Relaxed structures: SrCa3Zn2

One point defect at a time was put into SrCa3Zn2: Ca vacancy (13-fold site); Sr vacancy. The perfect cell has 24 atoms. Its lattice was held, and the atoms relaxed.

SrCa3Zn2 (P4mm), relaxed in SG4 (VASP):
{"group": "P4mm", "cell": {"a": 3.736, "c": 13.298}, "sites": [["Ca", "1a", 0, 0, 0.2377], ["Ca", "1a", 0, 0, 0.5015], ["Ca", "1b", 0.5, 0.5, 0.7218], ["Sr", "1b", 0.5, 0.5, 0.9974], ["Zn", "1a", 0, 0, 0.8487], ["Zn", "1b", 0.5, 0.5, 0.3692]]}

SrCa3Zn2 (P4mm), relaxed in r2SCAN+SOC (our DFT code):
{"group": "P4mm", "cell": {"a": 3.77, "c": 13.506}, "sites": [["Ca", "1a", 0, 0, 0.2394], ["Ca", "1a", 0, 0, 0.5008], ["Ca", "1b", 0.5, 0.5, 0.7227], ["Sr", "1b", 0.5, 0.5, 0.9958], ["Zn", "1a", 0, 0, 0.8475], ["Zn", "1b", 0.5, 0.5, 0.3701]]}

A neutral Ca vacancy (13-fold site) in SrCa3Zn2 (P4mm), 24-atom cell, relaxed in r2SCAN (our DFT code):
{"group": "I4mm", "cell": {"a": 7.539, "c": 27.022}, "sites": [["Ca", "2a", 0, 0, 0.0559], ["Ca", "2a", 0, 0, 0.4879], ["Ca", "2a", 0, 0, 0.6463], ["Ca", "4b", 0, 0.5, 0.0032], ["Ca", "4b", 0, 0.5, 0.1316], ["Ca", "8c", 0.2448, 0.2448, 0.8929], ["Sr", "8c", 0.2482, 0.2482, 0.2568], ["Zn", "2a", 0, 0, 0.3337], ["Zn", "2a", 0, 0, 0.8269], ["Zn", "4b", 0, 0.5, 0.3313], ["Zn", "8c", 0.1949, 0.1949, 0.5665]]}

A neutral Ca vacancy (13-fold site) in SrCa3Zn2 (P4mm), 24-atom cell, relaxed in PBEsol (our DFT code):
{"group": "I4mm", "cell": {"a": 7.438, "c": 26.436}, "sites": [["Ca", "2a", 0, 0, 0.0583], ["Ca", "2a", 0, 0, 0.4875], ["Ca", "2a", 0, 0, 0.6473], ["Ca", "4b", 0, 0.5, 0.0029], ["Ca", "4b", 0, 0.5, 0.1325], ["Ca", "8c", 0.2441, 0.2441, 0.8931], ["Sr", "8c", 0.2474, 0.2474, 0.2557], ["Zn", "2a", 0, 0, 0.334], ["Zn", "2a", 0, 0, 0.8256], ["Zn", "4b", 0, 0.5, 0.3305], ["Zn", "8c", 0.1965, 0.1965, 0.567]]}

A neutral Ca vacancy (13-fold site) in SrCa3Zn2 (P4mm), 24-atom cell, relaxed in SG4 (VASP):
{"group": "I4mm", "cell": {"a": 7.471, "c": 26.596}, "sites": [["Ca", "2a", 0, 0, 0.061], ["Ca", "2a", 0, 0, 0.4849], ["Ca", "2a", 0, 0, 0.6495], ["Ca", "4b", 0, 0.5, 0.0026], ["Ca", "4b", 0, 0.5, 0.1328], ["Ca", "8c", 0.2432, 0.2432, 0.8928], ["Sr", "8c", 0.2468, 0.2468, 0.2557], ["Zn", "2a", 0, 0, 0.3346], ["Zn", "2a", 0, 0, 0.8247], ["Zn", "4b", 0, 0.5, 0.3304], ["Zn", "8c", 0.1903, 0.1903, 0.5669]]}

A neutral Ca vacancy (13-fold site) in SrCa3Zn2 (P4mm), 24-atom cell, relaxed in r2SCAN+SOC (our DFT code):
{"group": "I4mm", "cell": {"a": 7.54, "c": 27.011}, "sites": [["Ca", "2a", 0, 0, 0.0559], ["Ca", "2a", 0, 0, 0.4881], ["Ca", "2a", 0, 0, 0.6461], ["Ca", "4b", 0, 0.5, 0.0032], ["Ca", "4b", 0, 0.5, 0.1316], ["Ca", "8c", 0.2448, 0.2448, 0.8929], ["Sr", "8c", 0.2482, 0.2482, 0.2568], ["Zn", "2a", 0, 0, 0.3336], ["Zn", "2a", 0, 0, 0.8269], ["Zn", "4b", 0, 0.5, 0.3313], ["Zn", "8c", 0.1953, 0.1953, 0.5665]]}

A neutral Sr vacancy in SrCa3Zn2 (P4mm), 24-atom cell, relaxed in r2SCAN (our DFT code):
{"group": "I4mm", "cell": {"a": 7.539, "c": 27.022}, "sites": [["Ca", "2a", 0, 0, 0.1426], ["Ca", "2a", 0, 0, 0.6241], ["Ca", "4b", 0, 0.5, 0.1402], ["Ca", "8c", 0.2486, 0.2486, 0.7485], ["Ca", "8c", 0.25, 0.25, 0.3797], ["Sr", "2a", 0, 0, 0.0016], ["Sr", "4b", 0, 0.5, 0.0046], ["Zn", "2a", 0, 0, 0.3139], ["Zn", "2a", 0, 0, 0.8155], ["Zn", "4b", 0, 0.5, 0.3151], ["Zn", "8c", 0.2338, 0.2338, 0.0789]]}

A neutral Sr vacancy in SrCa3Zn2 (P4mm), 24-atom cell, relaxed in PBEsol (our DFT code):
{"group": "I4mm", "cell": {"a": 7.438, "c": 26.436}, "sites": [["Ca", "2a", 0, 0, 0.1421], ["Ca", "2a", 0, 0, 0.6266], ["Ca", "4b", 0, 0.5, 0.1402], ["Ca", "8c", 0.2485, 0.2485, 0.7484], ["Ca", "8c", 0.2497, 0.2497, 0.381], ["Sr", "2a", 0, 0, 0.0006], ["Sr", "4b", 0, 0.5, 0.0032], ["Zn", "2a", 0, 0, 0.3138], ["Zn", "2a", 0, 0, 0.8163], ["Zn", "4b", 0, 0.5, 0.3158], ["Zn", "8c", 0.2367, 0.2367, 0.0777]]}

A neutral Sr vacancy in SrCa3Zn2 (P4mm), 24-atom cell, relaxed in SG4 (VASP):
{"group": "I4mm", "cell": {"a": 7.471, "c": 26.596}, "sites": [["Ca", "2a", 0, 0, 0.1435], ["Ca", "2a", 0, 0, 0.6246], ["Ca", "4b", 0, 0.5, 0.1406], ["Ca", "8c", 0.248, 0.248, 0.7483], ["Ca", "8c", 0.2492, 0.2492, 0.381], ["Sr", "2a", 0, 0, 0], ["Sr", "4b", 0, 0.5, 0.0033], ["Zn", "2a", 0, 0, 0.3131], ["Zn", "2a", 0, 0, 0.8166], ["Zn", "4b", 0, 0.5, 0.3157], ["Zn", "8c", 0.2333, 0.2333, 0.078]]}

A neutral Sr vacancy in SrCa3Zn2 (P4mm), 24-atom cell, relaxed in r2SCAN+SOC (our DFT code):
{"group": "I4mm", "cell": {"a": 7.54, "c": 27.011}, "sites": [["Ca", "2a", 0, 0, 0.143], ["Ca", "2a", 0, 0, 0.6235], ["Ca", "4b", 0, 0.5, 0.1403], ["Ca", "8c", 0.2485, 0.2485, 0.7485], ["Ca", "8c", 0.25, 0.25, 0.3797], ["Sr", "2a", 0, 0, 0.0014], ["Sr", "4b", 0, 0.5, 0.0046], ["Zn", "2a", 0, 0, 0.3138], ["Zn", "2a", 0, 0, 0.8155], ["Zn", "4b", 0, 0.5, 0.315], ["Zn", "8c", 0.2327, 0.2327, 0.079]]}
